Relaxed structures: Pd2AuAgSn4

Films of Pd2AuAgSn4 were cut with (10-10) or (11-20) faces. Each has the bulk's composition, and bare surfaces. The in-plane lattice was held at the bulk's, and all atoms relaxed.

The (10-10) surface of Pd2AuAgSn4 (P-3m1), 10.8 Å film, relaxed in r2SCAN:
24
Lattice="4.1912 0 0 0 11.2527 0 0 0 22.6219" pbc="T T F"
Sn 0 1.526 6.613
Sn 0 7.004 6.612
Pd 2.096 2.746 7.724
Pd 2.096 8.346 7.727
Ag 2.096 11.183 7.735
Au 2.096 5.538 7.786
Sn 0 9.674 8.812
Sn 0 4.078 8.883
Sn 2.096 1.547 10.116
Sn 2.096 7.153 10.122
Ag 0 0 11.311
Pd 0 2.796 11.329
Au 0 5.626 11.311
Pd 0 8.456 11.293
Sn 2.096 4.099 12.5
Sn 2.096 9.706 12.506
Sn 0 7.175 13.739
Sn 0 1.579 13.81
Au 2.096 5.715 14.836
Ag 2.096 0.069 14.886
Pd 2.096 2.907 14.894
Pd 2.096 8.507 14.898
Sn 0 4.249 16.01
Sn 0 9.726 16.009

The (10-10) surface of Pd2AuAgSn4 (P-3m1), 10.8 Å film, relaxed in PBEsol:
24
Lattice="4.1665 0 0 0 11.1445 0 0 0 22.6219" pbc="T T F"
Sn 0 1.513 6.642
Sn 0 6.983 6.64
Pd 2.083 2.741 7.742
Ag 2.083 11.088 7.727
Au 2.083 5.502 7.778
Pd 2.083 8.297 7.755
Sn 0 9.626 8.849
Sn 0 4.057 8.898
Sn 2.083 1.506 10.114
Sn 2.083 7.075 10.127
Ag 0 0 11.311
Pd 0 2.771 11.325
Au 0 5.572 11.311
Pd 0 8.373 11.297
Sn 2.083 4.069 12.495
Sn 2.083 9.638 12.507
Sn 0 7.088 13.724
Sn 0 1.518 13.773
Au 2.083 5.642 14.844
Ag 2.083 0.056 14.895
Pd 2.083 2.848 14.867
Pd 2.083 8.404 14.88
Sn 0 4.162 15.982
Sn 0 9.631 15.98

The (11-20) surface of Pd2AuAgSn4 (P-3m1), 10.4 Å film, relaxed in r2SCAN:
40
Lattice="11.2527 0 0 0 7.2594 0 0 0 21.3328" pbc="T T F"
Sn 3.976 1.451 6.463
Ag 0 3.63 6.499
Sn 7.277 5.808 6.463
Sn 10.139 1.098 6.597
Au 5.626 3.63 6.581
Sn 1.114 6.162 6.597
Pd 8.471 3.342 6.663
Pd 2.781 3.917 6.663
Pd 8.431 0.077 8.378
Pd 2.822 7.182 8.378
Au 5.626 0 8.483
Sn 1.579 2.362 8.491
Sn 9.673 4.897 8.491
Sn 7.05 2.402 8.638
Sn 4.203 4.858 8.638
Ag 0 0 9.057
Sn 4.071 1.084 10.666
Sn 9.422 1.297 10.666
Pd 2.808 3.493 10.666
Ag 0 3.63 10.666
Au 5.626 3.63 10.666
Pd 8.445 3.766 10.666
Sn 1.831 5.962 10.666
Sn 7.182 6.175 10.666
Ag 0 0 12.276
Sn 7.05 2.402 12.695
Sn 4.203 4.858 12.695
Au 5.626 0 12.85
Sn 1.579 2.362 12.842
Sn 9.673 4.897 12.842
Pd 8.431 0.077 12.954
Pd 2.822 7.182 12.954
Sn 10.139 1.098 14.736
Pd 8.471 3.342 14.67
Pd 2.781 3.917 14.67
Sn 1.114 6.162 14.736
Ag 0 3.63 14.834
Au 5.626 3.63 14.752
Sn 3.976 1.451 14.87
Sn 7.277 5.808 14.87

The (11-20) surface of Pd2AuAgSn4 (P-3m1), 10.4 Å film, relaxed in PBEsol:
40
Lattice="11.1445 0 0 0 7.2165 0 0 0 21.3328" pbc="T T F"
Sn 3.957 1.42 6.494
Ag 0 3.608 6.506
Sn 7.188 5.796 6.494
Sn 10.008 1.111 6.614
Au 5.572 3.608 6.587
Sn 1.137 6.105 6.614
Pd 8.388 3.361 6.663
Pd 2.756 3.856 6.663
Pd 8.354 0.056 8.42
Pd 2.79 7.161 8.42
Au 5.572 0 8.472
Sn 1.528 2.367 8.52
Sn 9.616 4.849 8.52
Sn 6.998 2.389 8.637
Sn 4.146 4.828 8.637
Ag 0 0 9.032
Sn 4.062 1.083 10.666
Sn 9.364 1.292 10.666
Pd 2.789 3.476 10.666
Ag 0 3.608 10.666
Au 5.572 3.608 10.666
Pd 8.355 3.741 10.666
Sn 1.781 5.924 10.666
Sn 7.082 6.133 10.666
Ag 0 0 12.301
Sn 6.998 2.389 12.696
Sn 4.146 4.828 12.696
Sn 1.528 2.367 12.813
Sn 9.616 4.849 12.813
Au 5.572 0 12.861
Pd 8.354 0.056 12.913
Pd 2.79 7.161 12.913
Sn 10.008 1.111 14.719
Pd 8.388 3.361 14.67
Au 5.572 3.608 14.746
Pd 2.756 3.856 14.67
Sn 1.137 6.105 14.719
Sn 3.957 1.42 14.839
Ag 0 3.608 14.827
Sn 7.188 5.796 14.839
